Relaxed structures: NbO2

In NbO2 at 2.5 GPa, every O atom was replaced by S or Se. Each began in the structure of NbO2, and the atoms and the lattice relaxed at 2.5 GPa within its symmetry.

NbO2 (P42/mnm), at 2.5 GPa, relaxed in PBEsol (our DFT code):
{"group": "P4_2/mnm", "cell": {"a": 4.907, "c": 2.876}, "sites": [["Nb", "2b", 0, 0, 0.5], ["O", "4f", 0.2112, 0.2112, 0]]}

NbO2 (P42/mnm), at 2.5 GPa, relaxed in BLYP (VASP):
{"group": "P4_2/mnm", "cell": {"a": 5.014, "c": 2.985}, "sites": [["Nb", "2b", 0, 0, 0.5], ["O", "4f", 0.2094, 0.2094, 0]]}

NbO2 (P42/mnm), at 2.5 GPa, relaxed in OFR2 (VASP):
{"group": "P4_2/mnm", "cell": {"a": 4.914, "c": 2.875}, "sites": [["Nb", "2b", 0, 0, 0.5], ["O", "4f", 0.2121, 0.2121, 0]]}

NbO2 (P42/mnm), at 2.5 GPa, relaxed in rev-vdW-DF2 (CP2K):
{"group": "P4_2/mnm", "cell": {"a": 4.937, "c": 2.924}, "sites": [["Nb", "2b", 0, 0, 0.5], ["O", "4f", 0.2107, 0.2107, 0]]}

NbS2 (P42/mnm), at 2.5 GPa, relaxed in PBEsol (our DFT code):
{"group": "P4_2/mnm", "cell": {"a": 5.967, "c": 3.267}, "sites": [["Nb", "2b", 0, 0, 0.5], ["S", "4f", 0.2083, 0.2083, 0]]}

NbS2 (P42/mnm), at 2.5 GPa, relaxed in BLYP (VASP):
{"group": "P4_2/mnm", "cell": {"a": 6.109, "c": 3.418}, "sites": [["Nb", "2b", 0, 0, 0.5], ["S", "4f", 0.2051, 0.2051, 0]]}

NbS2 (P42/mnm), at 2.5 GPa, relaxed in r2SCAN (VASP):
{"group": "P4_2/mnm", "cell": {"a": 5.992, "c": 3.333}, "sites": [["Nb", "2b", 0, 0, 0.5], ["S", "4f", 0.2062, 0.2062, 0]]}

NbS2 (P42/mnm), at 2.5 GPa, relaxed in OFR2 (VASP):
{"group": "P4_2/mnm", "cell": {"a": 5.973, "c": 3.3}, "sites": [["Nb", "2b", 0, 0, 0.5], ["S", "4f", 0.2073, 0.2073, 0]]}

NbS2 (P42/mnm), at 2.5 GPa, relaxed in HSE06 (our DFT code):
{"group": "P4_2/mnm", "cell": {"a": 5.986, "c": 3.291}, "sites": [["Nb", "2b", 0, 0, 0.5], ["S", "4f", 0.2061, 0.2061, 0]]}

NbSe2 (P42/mnm), at 2.5 GPa, relaxed in PBEsol (our DFT code):
{"group": "P4_2/mnm", "cell": {"a": 6.279, "c": 3.372}, "sites": [["Nb", "2b", 0, 0, 0.5], ["Se", "4f", 0.2104, 0.2104, 0]]}

NbSe2 (P42/mnm), at 2.5 GPa, relaxed in BLYP (VASP):
{"group": "P4_2/mnm", "cell": {"a": 6.441, "c": 3.552}, "sites": [["Nb", "2b", 0, 0, 0.5], ["Se", "4f", 0.2065, 0.2065, 0]]}

NbSe2 (P42/mnm), at 2.5 GPa, relaxed in r2SCAN (VASP):
{"group": "P4_2/mnm", "cell": {"a": 6.304, "c": 3.455}, "sites": [["Nb", "2b", 0, 0, 0.5], ["Se", "4f", 0.2078, 0.2078, 0]]}

NbSe2 (P42/mnm), at 2.5 GPa, relaxed in OFR2 (VASP):
{"group": "P4_2/mnm", "cell": {"a": 6.276, "c": 3.412}, "sites": [["Nb", "2b", 0, 0, 0.5], ["Se", "4f", 0.2092, 0.2092, 0]]}

NbSe2 (P42/mnm), at 2.5 GPa, relaxed in HSE06 (our DFT code):
{"group": "P4_2/mnm", "cell": {"a": 6.293, "c": 3.407}, "sites": [["Nb", "2b", 0, 0, 0.5], ["Se", "4f", 0.208, 0.208, 0]]}

NbSe2 (P42/mnm), at 2.5 GPa, relaxed in rev-vdW-DF2 (CP2K):
{"group": "P4_2/mnm", "cell": {"a": 6.35, "c": 3.447}, "sites": [["Nb", "2b", 0, 0, 0.5], ["Se", "4f", 0.2094, 0.2094, 0]]}
